Relaxed structures: Ta3Ir2PdGaAlIn

A uniaxial stress strained Ta3Ir2PdGaAlIn along [001]. Positive strain is tensile. Indices refer to the conventional cell of the ordered crystal (Pm). The atoms and the rest of the lattice relaxed, so that the only stress is the imposed one.

Ta3Ir2PdGaAlIn (Pm), -1.5% uniaxial strain along [001], relaxed in r2SCAN (VASP):
{"group": "Pm", "cell": {"a": 7.472, "b": 2.938, "c": 7.566, "beta": 119.23}, "sites": [["Al", "1b", 0.1069, 0.5, 0.39], ["Ga", "1b", 0.6894, 0.5, 0.6867], ["In", "1b", 0.3915, 0.5, 0.1119], ["Ir", "1b", 0.0619, 0.5, 0.7193], ["Ir", "1b", 0.7324, 0.5, 0.0641], ["Pd", "1a", 0.3976, 0, 0.4144], ["Ta", "1a", 0.0102, 0, 0.012], ["Ta", "1a", 0.3996, 0, 0.7698], ["Ta", "1a", 0.7784, 0, 0.3997]]}

Ta3Ir2PdGaAlIn (Pm), -1.5% uniaxial strain along [001], relaxed in PBEsol (GPAW):
{"group": "Pm", "cell": {"a": 7.434, "b": 2.922, "c": 7.532, "beta": 119.28}, "sites": [["Al", "1b", 0.1072, 0.5, 0.3908], ["Ga", "1b", 0.6885, 0.5, 0.6865], ["In", "1b", 0.3918, 0.5, 0.1112], ["Ir", "1b", 0.0614, 0.5, 0.7199], ["Ir", "1b", 0.7327, 0.5, 0.0641], ["Pd", "1a", 0.3981, 0, 0.4133], ["Ta", "1a", 0.0113, 0, 0.0125], ["Ta", "1a", 0.3993, 0, 0.7706], ["Ta", "1a", 0.7777, 0, 0.399]]}

Ta3Ir2PdGaAlIn (Pm), -0.75% uniaxial strain along [001], relaxed in r2SCAN (VASP):
{"group": "Pm", "cell": {"a": 7.529, "b": 2.933, "c": 7.561, "beta": 119.5}, "sites": [["Al", "1b", 0.106, 0.5, 0.39], ["Ga", "1b", 0.6896, 0.5, 0.686], ["In", "1b", 0.3926, 0.5, 0.1124], ["Ir", "1b", 0.0627, 0.5, 0.7199], ["Ir", "1b", 0.7325, 0.5, 0.0633], ["Pd", "1a", 0.3962, 0, 0.4143], ["Ta", "1a", 0.0104, 0, 0.012], ["Ta", "1a", 0.3994, 0, 0.7699], ["Ta", "1a", 0.7784, 0, 0.3999]]}

Ta3Ir2PdGaAlIn (Pm), -0.75% uniaxial strain along [001], relaxed in PBEsol (GPAW):
{"group": "Pm", "cell": {"a": 7.49, "b": 2.916, "c": 7.528, "beta": 119.54}, "sites": [["Al", "1b", 0.1063, 0.5, 0.3908], ["Ga", "1b", 0.6889, 0.5, 0.6859], ["In", "1b", 0.3929, 0.5, 0.1117], ["Ir", "1b", 0.0621, 0.5, 0.7205], ["Ir", "1b", 0.7327, 0.5, 0.0634], ["Pd", "1a", 0.3968, 0, 0.4132], ["Ta", "1a", 0.0116, 0, 0.0126], ["Ta", "1a", 0.3991, 0, 0.7707], ["Ta", "1a", 0.7776, 0, 0.3992]]}

Ta3Ir2PdGaAlIn (Pm), +0.75% uniaxial strain along [001], relaxed in r2SCAN (VASP):
{"group": "Pm", "cell": {"a": 7.551, "b": 2.923, "c": 7.593, "beta": 119.38}, "sites": [["Al", "1b", 0.2856, 0.5, 0.8957], ["Ga", "1b", 0.9946, 0.5, 0.3103], ["In", "1b", 0.7188, 0.5, 0.6049], ["Ir", "1b", 0.3291, 0.5, 0.2671], ["Ir", "1b", 0.6568, 0.5, 0.9356], ["Pd", "1a", 0.021, 0, 0.6069], ["Ta", "1a", 0.001, 0, 0.9895], ["Ta", "1a", 0.3712, 0, 0.6008], ["Ta", "1a", 0.6219, 0, 0.2214]]}

Ta3Ir2PdGaAlIn (Pm), +0.75% uniaxial strain along [001], relaxed in PBEsol (GPAW):
{"group": "Pm", "cell": {"a": 7.519, "b": 2.906, "c": 7.554, "beta": 119.41}, "sites": [["Al", "1b", 0.2861, 0.5, 0.8955], ["Ga", "1b", 0.9952, 0.5, 0.3107], ["In", "1b", 0.7179, 0.5, 0.6048], ["Ir", "1b", 0.3291, 0.5, 0.267], ["Ir", "1b", 0.6579, 0.5, 0.9362], ["Pd", "1a", 0.0193, 0, 0.6061], ["Ta", "1a", 0.0005, 0, 0.9883], ["Ta", "1a", 0.3722, 0, 0.6011], ["Ta", "1a", 0.6219, 0, 0.2223]]}

Ta3Ir2PdGaAlIn (Pm), +1.5% uniaxial strain along [001], relaxed in r2SCAN (VASP):
{"group": "Pm", "cell": {"a": 7.547, "b": 2.918, "c": 7.589, "beta": 118.84}, "sites": [["Al", "1b", 0.2863, 0.5, 0.8966], ["Ga", "1b", 0.9938, 0.5, 0.3104], ["In", "1b", 0.7186, 0.5, 0.6036], ["Ir", "1b", 0.3282, 0.5, 0.2669], ["Ir", "1b", 0.6564, 0.5, 0.9345], ["Pd", "1a", 0.0226, 0, 0.6086], ["Ta", "1a", 0.0005, 0, 0.9896], ["Ta", "1a", 0.3716, 0, 0.6008], ["Ta", "1a", 0.6219, 0, 0.2211]]}

Ta3Ir2PdGaAlIn (Pm), +1.5% uniaxial strain along [001], relaxed in PBEsol (GPAW):
{"group": "Pm", "cell": {"a": 7.515, "b": 2.901, "c": 7.55, "beta": 118.88}, "sites": [["Al", "1b", 0.2868, 0.5, 0.8963], ["Ga", "1b", 0.9943, 0.5, 0.3108], ["In", "1b", 0.7176, 0.5, 0.6036], ["Ir", "1b", 0.3282, 0.5, 0.2668], ["Ir", "1b", 0.6576, 0.5, 0.9352], ["Pd", "1a", 0.0209, 0, 0.6078], ["Ta", "1a", 0.0001, 0, 0.9884], ["Ta", "1a", 0.3726, 0, 0.6011], ["Ta", "1a", 0.6219, 0, 0.222]]}

Ta3Ir2PdGaAlIn (Pm), +1.5% uniaxial strain along [001], other dimensions held, relaxed in r2SCAN (VASP):
{"group": "Pm", "cell": {"a": 7.584, "b": 2.928, "c": 7.627, "beta": 119.18}, "sites": [["Al", "1b", 0.2856, 0.5, 0.896], ["Ga", "1b", 0.9941, 0.5, 0.3104], ["In", "1b", 0.7192, 0.5, 0.6045], ["Ir", "1b", 0.3287, 0.5, 0.2672], ["Ir", "1b", 0.6565, 0.5, 0.935], ["Pd", "1a", 0.0222, 0, 0.6076], ["Ta", "1a", 0.0008, 0, 0.9902], ["Ta", "1a", 0.3717, 0, 0.6008], ["Ta", "1a", 0.6211, 0, 0.2205]]}

Ta3Ir2PdGaAlIn (Pm), +1.5% uniaxial strain along [001], other dimensions held, relaxed in PBEsol (GPAW):
{"group": "Pm", "cell": {"a": 7.551, "b": 2.911, "c": 7.587, "beta": 119.2}, "sites": [["Al", "1b", 0.2861, 0.5, 0.8958], ["Ga", "1b", 0.9946, 0.5, 0.3107], ["In", "1b", 0.7182, 0.5, 0.6044], ["Ir", "1b", 0.3287, 0.5, 0.2671], ["Ir", "1b", 0.6576, 0.5, 0.9356], ["Pd", "1a", 0.0204, 0, 0.6068], ["Ta", "1a", 0.0004, 0, 0.9891], ["Ta", "1a", 0.3727, 0, 0.6011], ["Ta", "1a", 0.6212, 0, 0.2214]]}
